Relaxed structures: Hf2Ti2CN3

In Hf2Ti2CN3, every Ti atom was replaced by V, Zr or Nb. Each began in the structure of Hf2Ti2CN3, and the atoms and the lattice relaxed within its symmetry.

Hf2Ti2CN3 (Pmm2), relaxed in r2SCAN:
{"group": "Pmm2", "cell": {"a": 3.124, "b": 4.444, "c": 6.235}, "sites": [["C", "1b", 0, 0.5, 0.4937], ["Hf", "1a", 0, 0, 0.4893], ["Hf", "1d", 0.5, 0.5, 0.7534], ["N", "1b", 0, 0.5, 0.0066], ["N", "1c", 0.5, 0, 0.2401], ["N", "1c", 0.5, 0, 0.7583], ["Ti", "1a", 0, 0, 0.0099], ["Ti", "1d", 0.5, 0.5, 0.2488]]}

Hf2Ti2CN3 (Pmm2), relaxed in PBEsol:
{"group": "Pmm2", "cell": {"a": 3.103, "b": 4.418, "c": 6.194}, "sites": [["C", "1b", 0, 0.5, 0.4924], ["Hf", "1a", 0, 0, 0.4902], ["Hf", "1d", 0.5, 0.5, 0.7539], ["N", "1b", 0, 0.5, 0.0081], ["N", "1c", 0.5, 0, 0.2391], ["N", "1c", 0.5, 0, 0.7592], ["Ti", "1a", 0, 0, 0.0087], ["Ti", "1d", 0.5, 0.5, 0.2484]]}

Hf2V2CN3 (Pmm2), spin-polarized, unstable to distortion according to a learned potential, relaxed in PBEsol:
{"group": "Pmm2", "cell": {"a": 3.054, "b": 4.393, "c": 6.089}, "sites": [["C", "1b", 0, 0.5, 0.489], ["Hf", "1a", 0, 0, 0.4846], ["Hf", "1d", 0.5, 0.5, 0.759], ["N", "1b", 0, 0.5, 0.0148], ["N", "1c", 0.5, 0, 0.2321], ["N", "1c", 0.5, 0, 0.759], ["V", "1a", 0, 0, 0.0083], ["V", "1d", 0.5, 0.5, 0.2531]]}

Hf2Zr2CN3 (Pmm2), relaxed in PBEsol:
{"group": "Pmm2", "cell": {"a": 3.222, "b": 4.55, "c": 6.451}, "sites": [["C", "1b", 0, 0.5, 0.504], ["Hf", "1a", 0, 0, 0.4985], ["Hf", "1d", 0.5, 0.5, 0.7474], ["N", "1b", 0, 0.5, 0.9948], ["N", "1c", 0.5, 0, 0.2532], ["N", "1c", 0.5, 0, 0.7483], ["Zr", "1a", 0, 0, 0.0022], ["Zr", "1d", 0.5, 0.5, 0.2516]]}

Hf2Nb2CN3 (Pmm2), unstable to distortion according to a learned potential, relaxed in PBEsol:
{"group": "Pmm2", "cell": {"a": 3.146, "b": 4.462, "c": 6.344}, "sites": [["C", "1b", 0, 0.5, 0.4978], ["Hf", "1a", 0, 0, 0.4949], ["Hf", "1d", 0.5, 0.5, 0.7488], ["N", "1b", 0, 0.5, 0.9974], ["N", "1c", 0.5, 0, 0.2526], ["N", "1c", 0.5, 0, 0.7506], ["Nb", "1a", 0, 0, 0.0063], ["Nb", "1d", 0.5, 0.5, 0.2517]]}

Hf2Zr2CN3 (Pmm2), held on the lattice of Hf2Ti2CN3, relaxed in r2SCAN:
{"group": "Pmm2", "cell": {"a": 3.124, "b": 4.444, "c": 6.235}, "sites": [["C", "1b", 0, 0.5, 0.5039], ["Hf", "1a", 0, 0, 0.499], ["Hf", "1d", 0.5, 0.5, 0.748], ["N", "1b", 0, 0.5, 0.9948], ["N", "1c", 0.5, 0, 0.2532], ["N", "1c", 0.5, 0, 0.7483], ["Zr", "1a", 0, 0, 0.0019], ["Zr", "1d", 0.5, 0.5, 0.2509]]}

Hf2Zr2CN3 (Pmm2), held on the lattice of Hf2Ti2CN3, relaxed in PBEsol:
{"group": "Pmm2", "cell": {"a": 3.103, "b": 4.418, "c": 6.194}, "sites": [["C", "1b", 0, 0.5, 0.5033], ["Hf", "1a", 0, 0, 0.4993], ["Hf", "1d", 0.5, 0.5, 0.7488], ["N", "1b", 0, 0.5, 0.9956], ["N", "1c", 0.5, 0, 0.2528], ["N", "1c", 0.5, 0, 0.7485], ["Zr", "1a", 0, 0, 0.0014], ["Zr", "1d", 0.5, 0.5, 0.2503]]}
